Relaxed structures: TiTaCN

In TiTaCN, one N atom in 7 was replaced by O or S. All runs used one cell of 28 atoms, in which the atoms and the lattice relaxed.

O substituting for N in TiTaCN (R3m), 1 in 7, relaxed in PBEsol (VASP):
{"group": "R3", "cell": {"a": 8.118, "c": 15.112}, "sites": [["C", "3a", 0, 0, 0.8551], ["C", "9b", 0.0482, 0.8109, 0.5207], ["C", "9b", 0.1444, 0.4293, 0.8554], ["N", "9b", 0.0491, 0.809, 0.0252], ["N", "9b", 0.1423, 0.4267, 0.3583], ["O", "3a", 0, 0, 0.3573], ["Ta", "3a", 0, 0, 0.6049], ["Ta", "9b", 0.047, 0.8024, 0.2687], ["Ta", "9b", 0.1424, 0.4289, 0.6051], ["Ti", "3a", 0, 0, 0.1103], ["Ti", "9b", 0.0462, 0.809, 0.7771], ["Ti", "9b", 0.1351, 0.4215, 0.1137]]}

S substituting for N in TiTaCN (R3m), 1 in 7, relaxed in PBEsol (VASP):
{"group": "R3", "cell": {"a": 8.201, "c": 15.288}, "sites": [["C", "3a", 0, 0, 0.1448], ["C", "9b", 0.0531, 0.2368, 0.8101], ["C", "9b", 0.1488, 0.7195, 0.1469], ["N", "9b", 0.0448, 0.2355, 0.309], ["N", "9b", 0.1433, 0.7126, 0.6424], ["S", "3a", 0, 0, 0.6371], ["Ta", "3a", 0, 0, 0.3959], ["Ta", "9b", 0.0449, 0.2359, 0.0619], ["Ta", "9b", 0.1295, 0.7161, 0.4007], ["Ti", "3a", 0, 0, 0.8888], ["Ti", "9b", 0.0485, 0.2569, 0.5507], ["Ti", "9b", 0.1427, 0.7115, 0.8895]]}

S substituting for N in TiTaCN (R3m), 1 in 7, relaxed in r2SCAN (VASP):
{"group": "R3", "cell": {"a": 8.256, "c": 15.423}, "sites": [["C", "3a", 0, 0, 0.5729], ["C", "9b", 0.0526, 0.2364, 0.2384], ["C", "9b", 0.1489, 0.7196, 0.5749], ["N", "9b", 0.0445, 0.2352, 0.7381], ["N", "9b", 0.1434, 0.7123, 0.0715], ["S", "3a", 0, 0, 0.0668], ["Ta", "3a", 0, 0, 0.8248], ["Ta", "9b", 0.0444, 0.2356, 0.4909], ["Ta", "9b", 0.1277, 0.715, 0.8299], ["Ti", "3a", 0, 0, 0.3168], ["Ti", "9b", 0.0471, 0.2554, 0.9783], ["Ti", "9b", 0.1427, 0.7111, 0.3175]]}
